Tetragonal Ba2CuZn4Ge3 from first principles

This crystal was modelled from Ca2CuZn4Ge3 (P-4m2) by replacing Ca by Ba.

Structure relaxed by r2SCAN in our DFT code. Relaxed separately: the hybrid HSE06 (our DFT code), PBEsol (GPAW) and the machine-learned potential PET-OMAD-S.

Computing times, on virtual CPUs of a shared AMD EPYC server
Method | k-points | One run
r2SCAN (our DFT code) | 8×8×3 | 1.9 min on 1 CPU
r2SCAN (VASP) | 8×8×3 | not given
PBEsol (GPAW) | 8×8×3 | not given
MVS (VASP) | 8×8×3 | not given
r2SCAN+SOC (our DFT code) | 8×8×3 | 2 min on 2 CPUs
HSE06 (our DFT code) | 8×8×3 | 2.8 min on 8 CPUs
PET-OMAD-S | n/a | under 1 s on 1 CPU
One run is the wall time to compute the 10-atom cell from scratch, at fixed geometry with those k-points, plus any analysis of its bands, orbitals and charges, which differs between methods.

HSE06 tends to make a metal's bands too wide and its moments too large, so a GGA is often nearer to measurement. The density of states is a broadened average over interpolated bands, and can be 20% or more from the value at the Fermi level itself.

Property | Method and value
Formation energy (eV/atom) | r2SCAN gives −0.362, HSE06 gives −0.353, PBEsol gives −0.336, PET-OMAD-S gives −0.331
Volume per atom (Å³) | r2SCAN gives 21.10, HSE06 gives 21.51, PBEsol gives 20.51, PET-OMAD-S gives 20.47
Density of states within 0.4 eV of E_F (states/eV per atom) | r2SCAN gives 0.33, HSE06 gives 0.29, PBEsol gives 0.35

It has no band gap in r2SCAN. It has none in HSE06 either.

At 0 K, PET-OMAD-S finds it unstable against strain.

{"space_group": "P-4m2 (No. 115)", "abc_angstrom": [4.484, 4.484, 10.494], "angles": [90, 90, 90], "sites": [["Ba", "2g", 0, 0.5, 0.249], ["Cu", "1a", 0, 0, 0], ["Zn", "1c", 0.5, 0.5, 0.5], ["Zn", "1d", 0, 0, 0.5], ["Zn", "2g", 0.5, 0, 0.1183], ["Ge", "1b", 0.5, 0.5, 0], ["Ge", "2g", 0.5, 0, 0.3673]]}